Relaxed structures: AlB3N4

In AlB3N4, every Al atom was replaced by Sc or In. Each began in the structure of AlB3N4, and the atoms and the lattice relaxed within its symmetry.

AlB3N4 (Imm2), unstable to distortion according to a learned potential, relaxed in r2SCAN+rVV10:
{"group": "Imm2", "cell": {"a": 2.633, "b": 12.775, "c": 4.692}, "sites": [["Al", "2b", 0, 0.5, 0.6665], ["B", "2a", 0, 0, 0.6698], ["B", "4d", 0, 0.2503, 0.9948], ["N", "2a", 0, 0, 0.3792], ["N", "2b", 0, 0.5, 0.3061], ["N", "4d", 0, 0.2519, 0.6611]]}

AlB3N4 (Imm2), unstable to distortion according to a learned potential, relaxed in rVV10:
{"group": "Imm2", "cell": {"a": 2.652, "b": 13.145, "c": 4.722}, "sites": [["Al", "2b", 0, 0.5, 0.6668], ["B", "2a", 0, 0, 0.6701], ["B", "4d", 0, 0.2503, 0.9946], ["N", "2a", 0, 0, 0.3796], ["N", "2b", 0, 0.5, 0.3062], ["N", "4d", 0, 0.2515, 0.6607]]}

ScB3N4 (Imm2), unstable to distortion according to a learned potential, relaxed in r2SCAN+rVV10:
{"group": "Imm2", "cell": {"a": 2.651, "b": 11.328, "c": 5.113}, "sites": [["B", "2a", 0, 0, 0.3237], ["B", "4d", 0, 0.2503, 0.0024], ["N", "2a", 0, 0, 0.5915], ["N", "2b", 0, 0.5, 0.7076], ["N", "4d", 0, 0.2581, 0.3517], ["Sc", "2b", 0, 0.5, 0.3358]]}

ScB3N4 (Imm2), unstable to distortion according to a learned potential, relaxed in rVV10:
{"group": "Imm2", "cell": {"a": 2.671, "b": 11.631, "c": 5.157}, "sites": [["B", "2a", 0, 0, 0.3248], ["B", "4d", 0, 0.2497, 0.9997], ["N", "2a", 0, 0, 0.5921], ["N", "2b", 0, 0.5, 0.7088], ["N", "4d", 0, 0.2576, 0.3524], ["Sc", "2b", 0, 0.5, 0.3367]]}

InB3N4 (Imm2), unstable to distortion according to a learned potential, relaxed in r2SCAN+rVV10:
{"group": "Imm2", "cell": {"a": 2.68, "b": 12.94, "c": 5.115}, "sites": [["B", "2a", 0, 0, 0.3298], ["B", "4d", 0, 0.2512, 0.9957], ["In", "2b", 0, 0.5, 0.3477], ["N", "2a", 0, 0, 0.5894], ["N", "2b", 0, 0.5, 0.7154], ["N", "4d", 0, 0.2517, 0.3465]]}

InB3N4 (Imm2), unstable to distortion according to a learned potential, relaxed in rVV10:
{"group": "Imm2", "cell": {"a": 2.694, "b": 13.332, "c": 5.196}, "sites": [["B", "2a", 0, 0, 0.3312], ["B", "4d", 0, 0.251, 0.9909], ["In", "2b", 0, 0.5, 0.3493], ["N", "2a", 0, 0, 0.589], ["N", "2b", 0, 0.5, 0.717], ["N", "4d", 0, 0.2513, 0.3492]]}

ScB3N4 (Imm2), held on the lattice of AlB3N4, relaxed in r2SCAN+rVV10:
{"group": "Imm2", "cell": {"a": 2.633, "b": 12.776, "c": 4.692}, "sites": [["B", "2a", 0, 0, 0.3107], ["B", "4d", 0, 0.2491, 0.0136], ["N", "2a", 0, 0, 0.5904], ["N", "2b", 0, 0.5, 0.7104], ["N", "4d", 0, 0.2547, 0.3479], ["Sc", "2b", 0, 0.5, 0.3321]]}

ScB3N4 (Imm2), held on the lattice of AlB3N4, relaxed in rVV10:
{"group": "Imm2", "cell": {"a": 2.652, "b": 13.15, "c": 4.722}, "sites": [["B", "2a", 0, 0, 0.3107], ["B", "4d", 0, 0.2492, 0.0131], ["N", "2a", 0, 0, 0.5903], ["N", "2b", 0, 0.5, 0.7113], ["N", "4d", 0, 0.2536, 0.3476], ["Sc", "2b", 0, 0.5, 0.3328]]}
